Crystal record: Sc2HfAlN (P4/mmm)

This crystal was modelled from Sc2TiAlN (P4/mmm) by replacing Ti by Hf.

r2SCAN: meta-GGA DFT (our DFT code), gave the structure
PBEsol: plane-wave DFT (our DFT code), relaxed for itself

Computing times, on virtual CPUs of a shared AMD EPYC server
Method | k-points | One run
r2SCAN (our DFT code) | 9×9×9 | 39 s on 1 CPU
PBEsol (our DFT code) | 9×9×9 | 22 s on 1 CPU
v2-sregTM (VASP) | 9×9×9 | not given
MS2 (VASP) | 9×9×9 | not given
HSE06 (our DFT code) | 7×7×7 | 62 s on 2 CPUs
One run is the wall time to compute the 5-atom cell from scratch, at fixed geometry with those k-points, plus any analysis of its bands, orbitals and charges, which differs between methods.

The plasma energy is the unscreened one, from the bands' slopes on the Fermi surface, which was sampled on a fine grid of its own, and not on the k-mesh. It is not the plasmon's energy, which is shifted by transitions between bands. Among metals that have been measured, Drude fits to optical data mostly come within 10% of such values for simple and noble metals. They are up to about 40% lower for transition metals and their compounds, and lower still for strongly correlated ones. The mean over directions is a root mean square. Spin-orbit coupling can matter with Hf: in tests on metals with 5d elements, it lowered the plasma energy by 5% typically and 17% at most. The resistivity is only the part that phonons cause in a perfect, ordered crystal, by the Boltzmann equation with harmonic phonons and no thermal expansion. In tests, half of 74 compounds measured 1.1 to 2 times r2SCAN's value, or 1.2 to 2.1 times PBEsol's, in part from their defects. A quarter measured more, carbides often several times as much, and a few about a third less than was computed. Spin-orbit coupling is left out, and can matter with Hf: in tests with Ta, W, Re, Ir and Pt, leaving it out put the resistivity 4 to 36% low. The mean over directions is the inverse of the mean conductivity, and is near a polycrystal's value.

The crystal is tetragonal (P4/mmm). Its primitive cell in extended XYZ format, in Å:
5
Lattice="4.3889 0 0 0 4.3889 0 0 0 4.3877" pbc="T T T"
N 0 0 2.194
Al 2.194 2.194 0
Sc 0 2.194 2.194
Sc 2.194 0 2.194
Hf 0 0 0

Property | Method and value
Formation energy (eV/atom) | r2SCAN gives −1.102, PBEsol gives −1.073
Volume per atom (Å³) | r2SCAN gives 16.90, PBEsol gives 16.57
Resistivity from phonons at 300 K (mean over directions), in μΩ cm | r2SCAN gives 25.6, PBEsol gives 22.9
Drude plasma energy (mean over directions), in eV | r2SCAN gives 4.01, PBEsol gives 3.96

It has no band gap in r2SCAN, and the states at the Fermi level are mainly Sc d and Hf d. It has none in HSE06 either.

At 0 K, r2SCAN finds no imaginary vibration in a supercell of 135 atoms.